Relaxed structures: SnGe

The amount of P in SnGe was varied, by putting it in place of one Ge atom in cells of 32, 16 and 8 atoms. In each cell the atoms and the lattice relaxed.

P substituting for Ge in SnGe (F-43m), 6.25% P, relaxed in PBEsol (GPAW):
{"group": "I-43m", "cell": {"a": 12.229}, "sites": [["Ge", "6b", 0, 0, 0.5], ["Ge", "24g", 0.0018, 0.2492, 0.2492], ["P", "2a", 0, 0, 0], ["Sn", "8c", 0.124, 0.124, 0.876], ["Sn", "24g", 0.1243, 0.3742, 0.6258]]}

P substituting for Ge in SnGe (F-43m), 12.5% P, relaxed in PBEsol (GPAW):
{"group": "F-43m", "cell": {"a": 12.225}, "sites": [["Ge", "4b", 0, 0, 0.5], ["Ge", "24g", 0.0015, 0.25, 0.75], ["P", "4a", 0, 0, 0], ["Sn", "16e", 0.1246, 0.1246, 0.6246], ["Sn", "16e", 0.1251, 0.1251, 0.1251]]}

P substituting for Ge in SnGe (F-43m), 25% P, relaxed in PBEsol (GPAW):
{"group": "P-43m", "cell": {"a": 6.108}, "sites": [["Ge", "3c", 0, 0.5, 0.5], ["P", "1a", 0, 0, 0], ["Sn", "4e", 0.249, 0.249, 0.751]]}
